Relaxed structures: Mg2CdZn3O6

In Mg2CdZn3O6, every Zn atom was replaced by Cu or Ge. Each began in the structure of Mg2CdZn3O6, and the atoms and the lattice relaxed within its symmetry.

Mg2CdZn3O6 (Cm), relaxed in r2SCAN (VASP):
{"group": "Cm", "cell": {"a": 11.971, "b": 3.306, "c": 7.836, "beta": 104.4}, "sites": [["Cd", "2a", 0.0611, 0, 0.6128], ["Mg", "2a", 0.3856, 0, 0.2768], ["Mg", "2a", 0.4366, 0, 0.8969], ["O", "2a", 0.0127, 0.5, 0.1535], ["O", "2a", 0.0686, 0.5, 0.7938], ["O", "2a", 0.1952, 0, 0.4679], ["O", "2a", 0.2403, 0, 0.0932], ["O", "2a", 0.3458, 0.5, 0.8155], ["O", "2a", 0.3987, 0.5, 0.4118], ["Zn", "2a", 0.1098, 0, 0.213], ["Zn", "2a", 0.2224, 0.5, 0.9502], ["Zn", "2a", 0.2838, 0.5, 0.5539]]}

Mg2CdZn3O6 (Cm), relaxed in revPBE (SIESTA):
{"group": "Cm", "cell": {"a": 12.205, "b": 3.391, "c": 7.995, "beta": 103.99}, "sites": [["Cd", "2a", 0.061, 0, 0.613], ["Mg", "2a", 0.3852, 0, 0.2787], ["Mg", "2a", 0.4364, 0, 0.8966], ["O", "2a", 0.0134, 0.5, 0.1536], ["O", "2a", 0.069, 0.5, 0.7907], ["O", "2a", 0.1955, 0, 0.4682], ["O", "2a", 0.2405, 0, 0.0924], ["O", "2a", 0.3457, 0.5, 0.8154], ["O", "2a", 0.3996, 0.5, 0.4138], ["Zn", "2a", 0.1099, 0, 0.2136], ["Zn", "2a", 0.2213, 0.5, 0.9492], ["Zn", "2a", 0.2832, 0.5, 0.554]]}

Mg2CdGe3O6 (Cm), unstable to distortion according to a learned potential, relaxed in revPBE (SIESTA):
{"group": "Cm", "cell": {"a": 13.969, "b": 3.209, "c": 8.491, "beta": 98.91}, "sites": [["Cd", "2a", 0.0894, 0, 0.4416], ["Ge", "2a", 0.0398, 0, 0.7442], ["Ge", "2a", 0.2335, 0.5, 0.0356], ["Ge", "2a", 0.3277, 0.5, 0.4477], ["Mg", "2a", 0.3328, 0, 0.7723], ["Mg", "2a", 0.4554, 0, 0.0831], ["O", "2a", 0.0227, 0.5, 0.8744], ["O", "2a", 0.0309, 0.5, 0.2897], ["O", "2a", 0.2093, 0, 0.8825], ["O", "2a", 0.2544, 0, 0.5204], ["O", "2a", 0.3704, 0.5, 0.9961], ["O", "2a", 0.3943, 0.5, 0.6731]]}
